Relaxed structures: BaNi2P2O8

In BaNi2P2O8, every P atom was replaced by N, V, As or Sb. Each began in the structure of BaNi2P2O8, and the atoms and the lattice relaxed within its symmetry.

BaNi2V2O8 (R-3), spin-polarized, relaxed in PBEsol (VASP):
{"group": "R-3", "cell": {"a": 4.941, "c": 22.586}, "sites": [["Ba", "3a", 0, 0, 0], ["Ni", "6c", 0, 0, 0.1688], ["O", "6c", 0, 0, 0.3519], ["O", "18f", 0.0004, 0.6764, 0.1157], ["V", "6c", 0, 0, 0.426]]}

BaNi2As2O8 (R-3), spin-polarized, relaxed in PBEsol (VASP):
{"group": "R-3", "cell": {"a": 4.934, "c": 23.528}, "sites": [["As", "6c", 0, 0, 0.427], ["Ba", "3a", 0, 0, 0], ["Ni", "6c", 0, 0, 0.1685], ["O", "6c", 0, 0, 0.3553], ["O", "18f", 0.0009, 0.3256, 0.116]]}

BaNi2As2O8 (R-3), held on the lattice of BaNi2P2O8, spin-polarized, relaxed in PBEsol (VASP):
{"group": "R-3", "cell": {"a": 4.768, "c": 23.237}, "sites": [["As", "6c", 0, 0, 0.4239], ["Ba", "3a", 0, 0, 0], ["Ni", "6c", 0, 0, 0.1682], ["O", "6c", 0, 0, 0.3516], ["O", "18f", 0.007, 0.3262, 0.8864]]}
